Relaxed structures: HgO

The crystal structure of HgO was changed from zinc blende to P3121, rocksalt, P31 or wurtzite. The composition was held, and the atoms and the lattice relaxed within each structure's symmetry.

HgO (F-43m), relaxed in PW91 (GPAW):
{"group": "F-43m", "cell": {"a": 5.297}, "sites": [["Hg", "4b", 0, 0, 0.5], ["O", "4c", 0.25, 0.25, 0.25]]}

HgO (F-43m), relaxed in revPBE (SIESTA):
{"group": "F-43m", "cell": {"a": 5.313}, "sites": [["Hg", "4b", 0, 0, 0.5], ["O", "4c", 0.25, 0.25, 0.25]]}

HgO (P3121), relaxed in PBE (VASP):
{"group": "P3_121", "cell": {"a": 3.776, "c": 8.985}, "sites": [["Hg", "3b", 0, 0.2203, "1/6"], ["O", "3a", 0, 0.5687, "2/3"]]}

HgO (P3121), relaxed in revPBE (SIESTA):
{"group": "P3_121", "cell": {"a": 3.634, "c": 8.713}, "sites": [["Hg", "3b", 0, 0.2858, "1/6"], ["O", "3a", 0, 0.4993, "2/3"]]}

HgO (Fm-3m), unstable to distortion according to a learned potential, relaxed in PBE (VASP):
{"group": "Fm-3m", "cell": {"a": 4.935}, "sites": [["Hg", "4a", 0, 0, 0], ["O", "4b", 0, 0, 0.5]]}

HgO (Fm-3m), unstable to distortion according to a learned potential, relaxed in revPBE (SIESTA):
{"group": "Fm-3m", "cell": {"a": 4.956}, "sites": [["Hg", "4a", 0, 0, 0], ["O", "4b", 0, 0, 0.5]]}

HgO (R3m), relaxed in PBE (VASP):
{"group": "R3m", "cell": {"a": 3.754, "c": 9.196}, "sites": [["Hg", "3a", 0, 0, 0.0268], ["O", "3a", 0, 0, 0.7765]]}

HgO (R3m), relaxed in revPBE (SIESTA):
{"group": "R3m", "cell": {"a": 3.758, "c": 9.197}, "sites": [["Hg", "3a", 0, 0, 0.0268], ["O", "3a", 0, 0, 0.7765]]}

HgO (P63mc), relaxed in PBE (VASP):
{"group": "P6_3mc", "cell": {"a": 3.817, "c": 5.896}, "sites": [["Hg", "2b", "1/3", "2/3", 0.9859], ["O", "2b", "1/3", "2/3", 0.3891]]}

HgO (P63mc), relaxed in PW91 (GPAW):
{"group": "P6_3mc", "cell": {"a": 3.809, "c": 5.878}, "sites": [["Hg", "2b", "1/3", "2/3", 0.9864], ["O", "2b", "1/3", "2/3", 0.3886]]}

HgO (P63mc), relaxed in revPBE (SIESTA):
{"group": "P6_3mc", "cell": {"a": 3.816, "c": 5.947}, "sites": [["Hg", "2b", "1/3", "2/3", 0.9902], ["O", "2b", "1/3", "2/3", 0.3848]]}
